Relaxed structures: NbB

A uniaxial stress strained NbB along [100]. Positive strain is tensile. The atoms and the rest of the lattice relaxed, so that the only stress is the imposed one.

NbB (Cmcm), -2% uniaxial strain along [100], relaxed in r2SCAN (VASP):
{"group": "Cmcm", "cell": {"a": 3.23, "b": 8.779, "c": 3.183}, "sites": [["B", "4c", 0, 0.4419, 0.75], ["Nb", "4c", 0, 0.1454, 0.75]]}

NbB (Cmcm), -2% uniaxial strain along [100], relaxed in PBEsol (Quantum ESPRESSO):
{"group": "Cmcm", "cell": {"a": 3.21, "b": 8.724, "c": 3.169}, "sites": [["B", "4c", 0, 0.4415, 0.75], ["Nb", "4c", 0, 0.1455, 0.75]]}

NbB (Cmcm), -1% uniaxial strain along [100], relaxed in r2SCAN (VASP):
{"group": "Cmcm", "cell": {"a": 3.263, "b": 8.76, "c": 3.175}, "sites": [["B", "4c", 0, 0.4417, 0.75], ["Nb", "4c", 0, 0.1453, 0.75]]}

NbB (Cmcm), -1% uniaxial strain along [100], relaxed in PBEsol (Quantum ESPRESSO):
{"group": "Cmcm", "cell": {"a": 3.243, "b": 8.705, "c": 3.16}, "sites": [["B", "4c", 0, 0.4414, 0.75], ["Nb", "4c", 0, 0.1455, 0.75]]}

NbB (Cmcm), +1% uniaxial strain along [100], relaxed in r2SCAN (VASP):
{"group": "Cmcm", "cell": {"a": 3.329, "b": 8.727, "c": 3.158}, "sites": [["B", "4c", 0, 0.4417, 0.75], ["Nb", "4c", 0, 0.1452, 0.75]]}

NbB (Cmcm), +1% uniaxial strain along [100], relaxed in PBEsol (Quantum ESPRESSO):
{"group": "Cmcm", "cell": {"a": 3.308, "b": 8.67, "c": 3.143}, "sites": [["B", "4c", 0, 0.4413, 0.75], ["Nb", "4c", 0, 0.1453, 0.75]]}

NbB (Cmcm), +2% uniaxial strain along [100], relaxed in r2SCAN (VASP):
{"group": "Cmcm", "cell": {"a": 3.362, "b": 8.711, "c": 3.15}, "sites": [["B", "4c", 0, 0.4416, 0.75], ["Nb", "4c", 0, 0.1451, 0.75]]}

NbB (Cmcm), +2% uniaxial strain along [100], relaxed in PBEsol (Quantum ESPRESSO):
{"group": "Cmcm", "cell": {"a": 3.341, "b": 8.655, "c": 3.134}, "sites": [["B", "4c", 0, 0.4412, 0.75], ["Nb", "4c", 0, 0.1452, 0.75]]}

NbB (Cmcm), +2% uniaxial strain along [100], other dimensions held, relaxed in r2SCAN (VASP):
{"group": "Cmcm", "cell": {"a": 3.362, "b": 8.743, "c": 3.166}, "sites": [["B", "4c", 0, 0.4417, 0.75], ["Nb", "4c", 0, 0.145, 0.75]]}

NbB (Cmcm), +2% uniaxial strain along [100], other dimensions held, relaxed in PBEsol (Quantum ESPRESSO):
{"group": "Cmcm", "cell": {"a": 3.341, "b": 8.687, "c": 3.152}, "sites": [["B", "4c", 0, 0.4413, 0.75], ["Nb", "4c", 0, 0.1451, 0.75]]}
